Relaxed structures: TaTiSi2

Films of TaTiSi2 with (010) faces were cut to different thicknesses. Each has the bulk's composition, and bare surfaces. Indices refer to the conventional cell of the ordered crystal (Pmc21). The in-plane lattice was held at the bulk's, and all atoms relaxed.

The (010) surface of TaTiSi2 (Pmc21), 5.0 Å film, relaxed in PBEsol:
8
Lattice="6.4204 0 0 0 3.6879 0 0 0 16.8605" pbc="T T F"
Si 0.385 1.844 6.234
Ta 2.171 0 6.857
Si 6.05 0 7.567
Ti 4.234 1.844 7.954
Ti 1.024 1.844 8.906
Si 2.84 0 9.294
Ta 5.382 0 10.003
Si 3.595 1.844 10.627

The (010) surface of TaTiSi2 (Pmc21), 10.0 Å film, relaxed in PBEsol:
16
Lattice="6.4204 0 0 0 3.6879 0 0 0 21.8357" pbc="T T F"
Si 0.303 1.844 6.361
Ta 2.143 0 6.713
Si 6.109 0 7.752
Ti 4.245 1.844 7.833
Si 2.919 0 9.031
Ti 1.14 1.844 9.009
Ta 5.319 0 10.257
Si 3.504 1.844 10.394
Si 0.293 1.844 11.441
Ta 2.109 0 11.579
Si 6.129 0 12.805
Ti 4.35 1.844 12.827
Ti 1.034 1.844 14.003
Si 2.899 0 14.083
Ta 5.353 0 15.122
Si 3.513 1.844 15.475

The (010) surface of TaTiSi2 (Pmc21), 14.9 Å film, relaxed in PBEsol:
24
Lattice="6.4204 0 0 0 3.6879 0 0 0 26.8109" pbc="T T F"
Si 0.286 1.844 6.378
Ta 2.129 0 6.705
Si 6.115 0 7.772
Ti 4.256 1.844 7.828
Si 2.932 0 9.007
Ti 1.146 1.844 9.02
Ta 5.32 0 10.277
Si 3.503 1.844 10.375
Ta 2.085 0 11.531
Si 0.281 1.844 11.463
Ti 4.337 1.844 12.799
Si 6.132 0 12.872
Si 2.922 0 13.939
Ti 1.127 1.844 14.012
Ta 5.296 0 15.28
Si 3.492 1.844 15.347
Si 0.293 1.844 16.435
Ta 2.11 0 16.534
Si 6.142 0 17.804
Ti 4.356 1.844 17.791
Si 2.905 0 19.039
Ti 1.046 1.844 18.983
Ta 5.339 0 20.106
Si 3.496 1.844 20.433
